Relaxed structures: Pb3Sn2S3Se2

One point defect at a time was put into Pb3Sn2S3Se2: S-on-Se antisite (next to 3 Pb and 3 Sn); Se vacancy (next to 6 Pb). The perfect cell has 30 atoms. Its lattice was held, and the atoms relaxed.

A neutral S-on-Se antisite (next to 3 Pb and 3 Sn) in Pb3Sn2S3Se2 (Cm), 30-atom cell, relaxed in r2SCAN (VASP):
30
Lattice="-3.6691 6.3551 0.0003 -3.6697 -6.3555 0.0008 1.2265 -2.1191 17.3028" pbc="T T T"
Sn -3.925 -2.199 0.034
Sn -0.257 0.069 0.015
Sn -3.798 2.112 0.033
S -2.687 -4.219 1.723
S -2.667 0.03 1.723
S -2.639 4.195 1.729
Pb -1.447 -2.136 3.371
Pb -5.091 -0.003 3.371
Pb -1.445 2.128 3.4
S -3.882 -2.097 5.172
S -0.205 -0.019 5.224
S -3.906 2.126 5.172
Sn -2.666 -4.259 6.746
Sn -2.641 -0.008 6.746
Sn -2.673 4.255 6.739
S -1.43 -2.082 8.437
S -5.145 0.011 8.437
S -1.42 2.085 8.45
Pb -3.886 -2.122 10.1
Pb -0.217 0.002 10.084
Pb -3.881 2.117 10.099
Se -2.643 -4.197 12.008
Se -2.705 0.004 12.007
Se -2.64 4.201 12.021
Pb -1.434 -2.112 13.791
Pb -5.115 -0.001 13.792
Pb -1.432 2.108 13.792
Se -3.895 -2.117 15.652
Se -3.88 2.129 15.652
S -0.206 -0.015 15.776

A neutral S-on-Se antisite (next to 3 Pb and 3 Sn) in Pb3Sn2S3Se2 (Cm), 30-atom cell, relaxed in PBEsol (VASP):
30
Lattice="-3.6238 6.2766 0.0006 -3.6245 -6.277 0.0007 1.2111 -2.0924 17.0791" pbc="T T T"
Sn -3.865 -2.141 0.068
Sn -0.24 0.045 0.068
Sn -3.783 2.09 0.068
S -2.616 -4.184 1.666
S -2.638 -0.012 1.666
S -2.636 4.195 1.665
Pb -1.424 -2.095 3.37
Pb -5.043 -0.001 3.371
Pb -1.423 2.094 3.382
S -3.841 -2.099 5.084
S -0.215 0.003 5.09
S -3.83 2.092 5.084
Sn -2.633 -4.186 6.683
Sn -2.626 0.002 6.683
Sn -2.631 4.187 6.683
S -1.416 -2.079 8.285
S -5.059 0.002 8.286
S -1.416 2.083 8.282
Pb -3.837 -2.09 9.987
Pb -0.212 -0.001 9.996
Pb -3.839 2.093 9.987
Se -2.617 -4.16 11.828
Se -2.656 0.001 11.828
Se -2.615 4.161 11.828
Pb -1.399 -2.054 13.66
Pb -5.088 0 13.661
Pb -1.398 2.054 13.66
Se -3.836 -2.094 15.453
S -0.21 -0.003 15.486
Se -3.834 2.091 15.453

A neutral S-on-Se antisite (next to 3 Pb and 3 Sn) in Pb3Sn2S3Se2 (Cm), 30-atom cell, relaxed in HSE06 (VASP):
30
Lattice="-3.6648 6.3475 0.0033 -3.6587 -6.344 -0.0007 1.2215 -2.1104 17.3074" pbc="T T T"
Sn -3.889 -2.249 0.024
Sn -3.756 2.059 0.026
S -2.718 -4.167 1.728
S -2.681 0.086 1.729
S -2.655 4.225 1.764
Pb -1.41 -2.174 3.36
Pb -5.06 -0.05 3.362
Pb -1.421 2.087 3.375
S -3.913 -2.023 5.185
S -0.207 -0.015 5.237
S -3.939 2.194 5.186
Sn -2.586 -4.352 6.745
Sn -2.585 -0.12 6.746
Sn -2.625 4.173 6.71
S -1.472 -2.033 8.445
S -5.15 0.075 8.447
S -1.444 2.129 8.505
Pb -3.875 -2.144 10.093
Pb -0.216 0.002 10.073
Pb -3.852 2.102 10.095
Se -2.672 -4.147 12.019
Se -2.718 0.058 12.021
Se -2.662 4.238 12.05
Pb -1.432 -2.117 13.778
Pb -5.096 0 13.78
Pb -1.435 2.115 13.785
Se -0.241 -4.171 15.664
Se -3.912 -2.059 15.666
S -0.223 0.016 15.795
Sn 0.992 -2.088 17.3

A neutral Se vacancy (next to 6 Pb) in Pb3Sn2S3Se2 (Cm), 30-atom cell, relaxed in r2SCAN (VASP):
29
Lattice="-3.6691 6.3551 0.0003 -3.6697 -6.3555 0.0008 1.2265 -2.1191 17.3028" pbc="T T T"
Sn -3.832 -2.104 0.133
Sn -3.926 2.078 0.133
S -2.595 -4.099 1.612
S -2.817 0.009 1.612
S -2.609 4.144 1.786
Pb -1.395 -2.117 3.427
Pb -5.133 -0.038 3.427
Pb -1.444 2.126 3.425
S -4.099 -2.123 5.085
S -3.775 2.301 5.085
S -0.099 -0.204 5.244
Sn -2.647 4.211 6.59
Sn -2.662 -4.281 6.931
Sn -2.625 -0.023 6.931
S -1.849 -2.106 8.487
S -4.914 0.362 8.487
S -1.213 1.728 8.49
Pb -3.955 -2.11 10.238
Pb -0.168 -0.082 10.246
Pb -3.857 2.183 10.238
Se -2.684 -4.228 11.846
Se -2.658 0.023 11.846
Pb -1.144 -2.114 13.763
Pb -5.259 -0.253 13.763
Pb -1.585 2.373 13.772
Se -0.208 -4.164 15.607
Se -3.951 -2.088 15.607
Se -0.185 -0.051 15.592
Sn 0.986 -2.079 17.241

A neutral Se vacancy (next to 6 Pb) in Pb3Sn2S3Se2 (Cm), 30-atom cell, relaxed in PBEsol (VASP):
29
Lattice="-3.6238 6.2766 0.0006 -3.6245 -6.277 0.0007 1.2111 -2.0924 17.0791" pbc="T T T"
Sn -0.224 0.016 0.018
Sn -3.835 -2.089 0.102
Sn -3.844 2.09 0.102
S -2.624 -4.183 1.647
S -2.635 -0.005 1.647
S -2.624 4.174 1.704
Pb -1.44 -2.095 3.392
Pb -5.034 0.014 3.393
Pb -1.426 2.1 3.391
S -3.937 -2.097 5.103
S -0.156 -0.1 5.122
S -3.785 2.175 5.103
Sn -2.64 -4.188 6.744
Sn -2.621 0.007 6.744
Sn -2.642 4.207 6.667
S -1.579 -2.088 8.332
S -4.97 0.139 8.333
S -1.325 1.925 8.35
Pb -3.891 -2.091 10.04
Pb -3.811 2.139 10.04
Pb -0.176 -0.063 10.05
Se -2.641 -4.194 11.788
Se -2.615 0.006 11.788
Pb -1.505 2.24 13.546
Pb -1.279 -2.095 13.576
Pb -5.112 -0.124 13.576
Se -3.807 -2.099 15.408
Se -0.225 0.024 15.395
Se -3.845 2.064 15.407

A neutral Se vacancy (next to 6 Pb) in Pb3Sn2S3Se2 (Cm), 30-atom cell, relaxed in HSE06 (VASP):
29
Lattice="-3.6648 6.3475 0.0033 -3.6587 -6.344 -0.0007 1.2215 -2.1104 17.3074" pbc="T T T"
Sn -3.812 -2.109 0.129
Sn -3.916 2.062 0.131
S -2.59 -4.077 1.612
S -2.822 0.021 1.613
S -2.604 4.135 1.802
Pb -1.373 -2.122 3.419
Pb -5.123 -0.055 3.421
Pb -1.449 2.135 3.42
S -4.084 -2.103 5.087
S -3.784 2.301 5.088
S -0.105 -0.192 5.249
Sn -2.645 4.207 6.58
Sn -2.649 -4.275 6.936
Sn -2.62 -0.026 6.938
S -1.834 -2.093 8.495
S -4.917 0.359 8.497
S -1.225 1.749 8.5
Pb -3.934 -2.11 10.238
Pb -3.851 2.169 10.24
Pb -0.182 -0.057 10.25
Se -2.669 -4.201 11.851
Se -2.673 0.028 11.852
Pb -1.138 -2.106 13.768
Pb -5.252 -0.249 13.77
Pb -1.579 2.364 13.796
Se -0.21 -4.14 15.603
Se -3.954 -2.07 15.605
Se -0.184 -0.051 15.609
Sn 0.986 -2.077 17.236
